Relaxed structures: Mg2CdHgZn2Te6

Biaxial strain was applied to Mg2CdHgZn2Te6 in the (001) plane. Positive strain is tensile. Indices refer to the conventional cell of the ordered crystal (P2). The atoms and the rest of the lattice relaxed, so that the only stress is the imposed one.

Mg2CdHgZn2Te6 (P2), -2.4% biaxial strain in the (001) plane, relaxed in HSE06:
{"group": "P2", "cell": {"a": 4.44, "b": 9.942, "c": 7.703, "beta": 90.04}, "sites": [["Cd", "1c", 0.5, 0.338, 0], ["Hg", "1b", 0, 0.3382, 0.5], ["Mg", "1a", 0, 0.9952, 0], ["Mg", "1d", 0.5, 0.994, 0.5], ["Te", "1a", 0, 0.5135, 0], ["Te", "1b", 0, 0.823, 0.5], ["Te", "1c", 0.5, 0.8249, 0], ["Te", "1d", 0.5, 0.5138, 0.5], ["Te", "2e", 0.2523, 0.1618, 0.7501], ["Zn", "2e", 0.2497, 0.6679, 0.7511]]}

Mg2CdHgZn2Te6 (P2), -2.4% biaxial strain in the (001) plane, relaxed in PBEsol:
{"group": "P2", "cell": {"a": 4.426, "b": 9.827, "c": 7.613, "beta": 90.33}, "sites": [["Cd", "1c", 0.5, 0.3401, 0], ["Hg", "1b", 0, 0.3397, 0.5], ["Mg", "1a", 0, 0.9947, 0], ["Mg", "1d", 0.5, 0.9929, 0.5], ["Te", "1a", 0, 0.514, 0], ["Te", "1b", 0, 0.8211, 0.5], ["Te", "1c", 0.5, 0.8231, 0], ["Te", "1d", 0.5, 0.5151, 0.5], ["Te", "2e", 0.2545, 0.1627, 0.7504], ["Zn", "2e", 0.2498, 0.667, 0.7512]]}

Mg2CdHgZn2Te6 (P2), -2.4% biaxial strain in the (001) plane, relaxed in r2SCAN:
{"group": "P2", "cell": {"a": 4.453, "b": 9.968, "c": 7.668, "beta": 90.08}, "sites": [["Cd", "1a", 0, 0.6609, 0], ["Hg", "1d", 0.5, 0.6611, 0.5], ["Mg", "1b", 0, 0.007, 0.5], ["Mg", "1c", 0.5, 0.0057, 0], ["Te", "1a", 0, 0.1757, 0], ["Te", "1b", 0, 0.4851, 0.5], ["Te", "1c", 0.5, 0.4862, 0], ["Te", "1d", 0.5, 0.1774, 0.5], ["Te", "2e", 0.2458, 0.8384, 0.7504], ["Zn", "2e", 0.2507, 0.3321, 0.7512]]}

Mg2CdHgZn2Te6 (P2), -1.2% biaxial strain in the (001) plane, relaxed in HSE06:
{"group": "P2", "cell": {"a": 4.495, "b": 10.064, "c": 7.617, "beta": 90.03}, "sites": [["Cd", "1a", 0, 0.6604, 0], ["Hg", "1d", 0.5, 0.6605, 0.5], ["Mg", "1b", 0, 0.0075, 0.5], ["Mg", "1c", 0.5, 0.0062, 0], ["Te", "1a", 0, 0.1748, 0], ["Te", "1b", 0, 0.4869, 0.5], ["Te", "1c", 0.5, 0.487, 0], ["Te", "1d", 0.5, 0.1767, 0.5], ["Te", "2e", 0.2475, 0.8378, 0.7501], ["Zn", "2e", 0.2505, 0.3322, 0.7511]]}

Mg2CdHgZn2Te6 (P2), -1.2% biaxial strain in the (001) plane, relaxed in PBEsol:
{"group": "P2", "cell": {"a": 4.48, "b": 9.947, "c": 7.521, "beta": 90.23}, "sites": [["Cd", "1c", 0.5, 0.3418, 0], ["Hg", "1b", 0, 0.3412, 0.5], ["Mg", "1a", 0, 0.993, 0], ["Mg", "1d", 0.5, 0.9912, 0.5], ["Te", "1a", 0, 0.5134, 0], ["Te", "1b", 0, 0.8214, 0.5], ["Te", "1c", 0.5, 0.8233, 0], ["Te", "1d", 0.5, 0.5143, 0.5], ["Te", "2e", 0.2546, 0.1632, 0.7504], ["Zn", "2e", 0.2496, 0.6669, 0.7512]]}

Mg2CdHgZn2Te6 (P2), -1.2% biaxial strain in the (001) plane, relaxed in r2SCAN:
{"group": "P2", "cell": {"a": 4.508, "b": 10.09, "c": 7.583, "beta": 90.13}, "sites": [["Cd", "1a", 0, 0.6593, 0], ["Hg", "1d", 0.5, 0.6598, 0.5], ["Mg", "1b", 0, 0.0084, 0.5], ["Mg", "1c", 0.5, 0.0071, 0], ["Te", "1a", 0, 0.1756, 0], ["Te", "1b", 0, 0.4857, 0.5], ["Te", "1c", 0.5, 0.4866, 0], ["Te", "1d", 0.5, 0.1771, 0.5], ["Te", "2e", 0.2456, 0.838, 0.7505], ["Zn", "2e", 0.2509, 0.3322, 0.7512]]}

Mg2CdHgZn2Te6 (P2), +1.2% biaxial strain in the (001) plane, relaxed in HSE06:
{"group": "P2", "cell": {"a": 4.604, "b": 10.308, "c": 7.451, "beta": 90.13}, "sites": [["Cd", "1a", 0, 0.6575, 0], ["Hg", "1d", 0.5, 0.6589, 0.5], ["Mg", "1b", 0, 0.0097, 0.5], ["Mg", "1c", 0.5, 0.0086, 0], ["Te", "1a", 0, 0.1741, 0], ["Te", "1b", 0, 0.4883, 0.5], ["Te", "1c", 0.5, 0.4878, 0], ["Te", "1d", 0.5, 0.1757, 0.5], ["Te", "2e", 0.2468, 0.8373, 0.7504], ["Zn", "2e", 0.2507, 0.3324, 0.7509]]}

Mg2CdHgZn2Te6 (P2), +1.2% biaxial strain in the (001) plane, relaxed in PBEsol:
{"group": "P2", "cell": {"a": 4.589, "b": 10.189, "c": 7.343, "beta": 90.08}, "sites": [["Cd", "1c", 0.5, 0.345, 0], ["Hg", "1b", 0, 0.3431, 0.5], ["Mg", "1a", 0, 0.9903, 0], ["Mg", "1d", 0.5, 0.9887, 0.5], ["Te", "1a", 0, 0.5125, 0], ["Te", "1b", 0, 0.8224, 0.5], ["Te", "1c", 0.5, 0.824, 0], ["Te", "1d", 0.5, 0.5127, 0.5], ["Te", "2e", 0.2553, 0.1638, 0.7509], ["Zn", "2e", 0.2495, 0.6668, 0.7509]]}

Mg2CdHgZn2Te6 (P2), +1.2% biaxial strain in the (001) plane, relaxed in r2SCAN:
{"group": "P2", "cell": {"a": 4.617, "b": 10.335, "c": 7.421, "beta": 90.21}, "sites": [["Cd", "1a", 0, 0.6563, 0], ["Hg", "1d", 0.5, 0.6581, 0.5], ["Mg", "1b", 0, 0.0106, 0.5], ["Mg", "1c", 0.5, 0.0094, 0], ["Te", "1a", 0, 0.1751, 0], ["Te", "1b", 0, 0.4868, 0.5], ["Te", "1c", 0.5, 0.4872, 0], ["Te", "1d", 0.5, 0.1764, 0.5], ["Te", "2e", 0.2448, 0.8376, 0.7509], ["Zn", "2e", 0.2511, 0.3324, 0.7509]]}

Mg2CdHgZn2Te6 (P2), +2.4% biaxial strain in the (001) plane, relaxed in HSE06:
{"group": "P2", "cell": {"a": 4.658, "b": 10.431, "c": 7.37, "beta": 90.17}, "sites": [["Cd", "1a", 0, 0.6562, 0], ["Hg", "1d", 0.5, 0.6586, 0.5], ["Mg", "1b", 0, 0.0106, 0.5], ["Mg", "1c", 0.5, 0.0096, 0], ["Te", "1a", 0, 0.1737, 0], ["Te", "1b", 0, 0.4891, 0.5], ["Te", "1c", 0.5, 0.4881, 0], ["Te", "1d", 0.5, 0.1752, 0.5], ["Te", "2e", 0.2462, 0.8371, 0.7507], ["Zn", "2e", 0.2507, 0.3324, 0.7506]]}

Mg2CdHgZn2Te6 (P2), +2.4% biaxial strain in the (001) plane, relaxed in PBEsol:
{"group": "P2", "cell": {"a": 4.644, "b": 10.31, "c": 7.256, "beta": 90.02}, "sites": [["Cd", "1c", 0.5, 0.3465, 0], ["Hg", "1b", 0, 0.3435, 0.5], ["Mg", "1a", 0, 0.9892, 0], ["Mg", "1d", 0.5, 0.9877, 0.5], ["Te", "1a", 0, 0.5122, 0], ["Te", "1b", 0, 0.8231, 0.5], ["Te", "1c", 0.5, 0.8243, 0], ["Te", "1d", 0.5, 0.5119, 0.5], ["Te", "2e", 0.2559, 0.1641, 0.7513], ["Zn", "2e", 0.2495, 0.6668, 0.7506]]}

Mg2CdHgZn2Te6 (P2), +2.4% biaxial strain in the (001) plane, relaxed in r2SCAN:
{"group": "P2", "cell": {"a": 4.672, "b": 10.458, "c": 7.342, "beta": 90.23}, "sites": [["Cd", "1a", 0, 0.655, 0], ["Hg", "1d", 0.5, 0.6578, 0.5], ["Mg", "1b", 0, 0.0115, 0.5], ["Mg", "1c", 0.5, 0.0104, 0], ["Te", "1a", 0, 0.1749, 0], ["Te", "1b", 0, 0.4873, 0.5], ["Te", "1c", 0.5, 0.4874, 0], ["Te", "1d", 0.5, 0.176, 0.5], ["Te", "2e", 0.2443, 0.8374, 0.7512], ["Zn", "2e", 0.2512, 0.3324, 0.7507]]}

Mg2CdHgZn2Te6 (P2), +2.4% biaxial strain in the (001) plane, other dimensions held, relaxed in HSE06:
{"group": "P2", "cell": {"a": 4.658, "b": 10.431, "c": 7.533, "beta": 90.08}, "sites": [["Cd", "1a", 0, 0.6577, 0], ["Hg", "1d", 0.5, 0.659, 0.5], ["Mg", "1b", 0, 0.0093, 0.5], ["Mg", "1c", 0.5, 0.0083, 0], ["Te", "1a", 0, 0.1743, 0], ["Te", "1b", 0, 0.4884, 0.5], ["Te", "1c", 0.5, 0.4879, 0], ["Te", "1d", 0.5, 0.1759, 0.5], ["Te", "2e", 0.247, 0.837, 0.7505], ["Zn", "2e", 0.251, 0.3326, 0.7508]]}

Mg2CdHgZn2Te6 (P2), +2.4% biaxial strain in the (001) plane, other dimensions held, relaxed in PBEsol:
{"group": "P2", "cell": {"a": 4.644, "b": 10.31, "c": 7.431, "beta": 90.15}, "sites": [["Cd", "1c", 0.5, 0.3447, 0], ["Hg", "1b", 0, 0.3432, 0.5], ["Mg", "1a", 0, 0.9907, 0], ["Mg", "1d", 0.5, 0.9893, 0.5], ["Te", "1a", 0, 0.5124, 0], ["Te", "1b", 0, 0.8221, 0.5], ["Te", "1c", 0.5, 0.8235, 0], ["Te", "1d", 0.5, 0.5128, 0.5], ["Te", "2e", 0.2547, 0.1642, 0.7508], ["Zn", "2e", 0.2491, 0.6665, 0.751]]}

Mg2CdHgZn2Te6 (P2), +2.4% biaxial strain in the (001) plane, other dimensions held, relaxed in r2SCAN:
{"group": "P2", "cell": {"a": 4.672, "b": 10.458, "c": 7.501, "beta": 90.17}, "sites": [["Cd", "1a", 0, 0.6565, 0], ["Hg", "1d", 0.5, 0.6582, 0.5], ["Mg", "1b", 0, 0.0102, 0.5], ["Mg", "1c", 0.5, 0.0092, 0], ["Te", "1a", 0, 0.1754, 0], ["Te", "1b", 0, 0.4867, 0.5], ["Te", "1c", 0.5, 0.4872, 0], ["Te", "1d", 0.5, 0.1766, 0.5], ["Te", "2e", 0.2451, 0.8374, 0.751], ["Zn", "2e", 0.2514, 0.3326, 0.7509]]}
